Sc2CuGa2 (P4/mbm)

The starting structure is a calculated one from the Alexandria database (agm003013319).

Structure relaxed by r2SCAN in our DFT code. Also run on that structure: the hybrid HSE06 (our DFT code). Relaxed separately: PBEsol (our DFT code) and the machine-learned potential PET-OMat-S.

Computing times, on virtual CPUs of a shared AMD EPYC server
Method | k-points | One run
r2SCAN (our DFT code) | 5×5×8 | 50 s on 1 CPU
r2SCAN (VASP) | 5×5×8 | not given
PBEsol (our DFT code) | 5×5×8 | 33 s on 1 CPU
r2SCAN (our DFT code, second run) | 5×5×8 | 87 s on 2 CPUs
MS1 (VASP) | 5×5×8 | not given
HSE06 (our DFT code) | 5×5×8 | 52 s on 6 CPUs
HSE12s (our DFT code) | 5×5×8 | 53 s on 6 CPUs
PET-OMat-S | n/a | under 1 s on 1 CPU
One run is the wall time to compute the 10-atom cell from scratch, at fixed geometry with those k-points, plus any analysis of its bands, orbitals and charges, which differs between methods.

HSE06 tends to make a metal's bands too wide and its moments too large, so a GGA is often nearer to measurement. The density of states is a broadened average over interpolated bands, and can be 20% or more from the value at the Fermi level itself.

Property | r2SCAN | HSE06 | PBEsol | PET-OMat-S
Formation energy (eV/atom) | −0.562 | n/a | −0.534 | −0.495
Volume per atom (Å³) | 17.74 | n/a | 17.33 | 18.10
Bulk modulus (GPa) | n/a | n/a | 95 | n/a
Density of states at E_F (states/eV per atom) | 0.60 | 0.48 | 0.65 | n/a
Highest phonon at Γ (cm⁻¹) | n/a | n/a | 290 | 263

It has no band gap in r2SCAN, and the states at the Fermi level are mainly Sc d. It has none in HSE06 or HSE12s either.

At 0 K, PBEsol finds no imaginary vibration at the zone centre, though PET-OMat-S finds almost no stiffness against one strain.

The crystal is tetragonal (P4/mbm). Its primitive cell in POSCAR format:
Sc2CuGa2
1.0
6.4818 0 0
0 6.4818 0
0 0 4.2233
Sc Cu Ga
4 2 4
Direct
0.1679 0.6679 0
0.8321 0.3321 0
0.3321 0.1679 0
0.6679 0.8321 0
0 0 0.5
0.5 0.5 0.5
0.3613 0.8613 0.5
0.6387 0.1387 0.5
0.1387 0.3613 0.5
0.8613 0.6387 0.5